Crystal record: MnPtPd2Co4 (Pmmm)

This crystal was modelled from MnPtPd2Ni4 (Pmmm; itself made from MnNi3 by substitution) by replacing Ni by Co.

Method
PBE: plane-wave DFT (VASP), gave the structure
MACE-MPA-0: machine-learned potential, relaxed for itself
LDA (VWN): all-electron DFT (FLEUR), at the PBE geometry

Computing times, on virtual CPUs of a shared server
Method | k-points | One run
PBE (VASP) | 11×11×5 | not given
LDA (VWN) (FLEUR) | 11×11×5 | 13 min on 4 CPUs
MACE-MPA-0 | n/a | under 1 s on 1 CPU
One run is the wall time to compute the 8-atom cell from scratch, at fixed geometry with those k-points, plus any analysis of its bands, orbitals and charges, which differs between methods.

The density of states is a broadened average over interpolated bands, and can be 20% or more from the value at the Fermi level itself. The formation energy's elemental references include antiferromagnetic fcc Mn. Bulk MnPtPd2Co4 was computed with parallel spins. At its relaxed geometry under PBE, one antiparallel start ends about 130 meV per magnetic atom higher, and no other order was tried.

Structure
{"space_group": "Pmmm (No. 47)", "abc_angstrom": [3.721, 3.741, 7.528], "angles": [90, 90, 90], "sites": [["Mn", "1c", 0, 0, 0.5], ["Co", "1f", 0.5, 0.5, 0], ["Co", "2r", 0, 0.5, 0.2503], ["Co", "1h", 0.5, 0.5, 0.5], ["Pd", "2s", 0.5, 0, 0.2555], ["Pt", "1a", 0, 0, 0]]}

Properties
Property | PBE | MACE-MPA-0 | LDA (VWN)
Formation energy (eV/atom) | 0.030 | 0.022 | n/a
Spin moment per atom (μB) | 1.44 | n/a | 1.40
Volume per atom (Å³) | 13.10 | 13.16 | n/a
Bulk modulus (GPa) | n/a | 174 | n/a
Density of states at E_F (states/eV per atom) | 1.21 | n/a | 1.32

It has no band gap in PBE, and the states at the Fermi level are mainly Co d.

Stability
At 0 K, MACE-MPA-0 finds it unstable, with imaginary vibration in a supercell of 32 atoms (down to 52i cm⁻¹). In PBE it is unstable against its elements.